Hf3Nb2WN6 (Cmmm)

Hf3Nb2WN6 was built from Ti3Nb2WN6 (Cmmm; itself made from TiNbN2 by substitution) by replacing Ti by Hf.

Method
We optimised the atoms and lattice with plane-wave PBEsol in Quantum ESPRESSO, keeping the symmetry. For comparison we relaxed it with the machine-learned potential PET-OMat-S.

Computing times, on virtual CPUs of a shared server
Method | k-points | One run
PBEsol (Quantum ESPRESSO) | 8×8×7 | 2.6 min on 8 CPUs
revTPSS (VASP) | 8×8×7 | not given
PET-OMat-S | n/a | under 1 s on 1 CPU
One run is the wall time to compute the 12-atom cell from scratch, at fixed geometry with those k-points, plus any analysis of its bands, orbitals and charges, which differs between methods.

A machine-learned potential finds that this structure, once disturbed, distorts and gains at least 39 meV per atom. The density of states is a broadened average over interpolated bands, and can be 20% or more from the value at the Fermi level itself.

Properties
Property | Method and value
Formation energy (eV/atom) | PBEsol gives −1.374, PET-OMat-S gives −1.189
Volume per atom (Å³) | PBEsol gives 10.83, PET-OMat-S gives 11.24
Density of states within 0.4 eV of E_F (states/eV per atom) | PBEsol gives 0.44

It has no band gap in PBEsol.

Stability
At 0 K, PET-OMat-S finds it unstable, with imaginary vibration at the zone centre (down to 197i cm⁻¹).

Structure
data_Hf3Nb2WN6
_symmetry_space_group_name_H-M 'Cmmm'
_symmetry_Int_Tables_number 65
_cell_length_a 4.414
_cell_length_b 13.264
_cell_length_c 4.441
_cell_angle_alpha 90
_cell_angle_beta 90
_cell_angle_gamma 90
loop_
_atom_site_label
_atom_site_fract_x
_atom_site_fract_y
_atom_site_fract_z
N1 0 0.1652 0.5
N2 0 0 0
N3 0 0.5 0.5
N4 0 0.3333 0
Hf1 0 0.166 0
Hf2 0 0.5 0
Nb1 0 0.3338 0.5
W1 0 0 0.5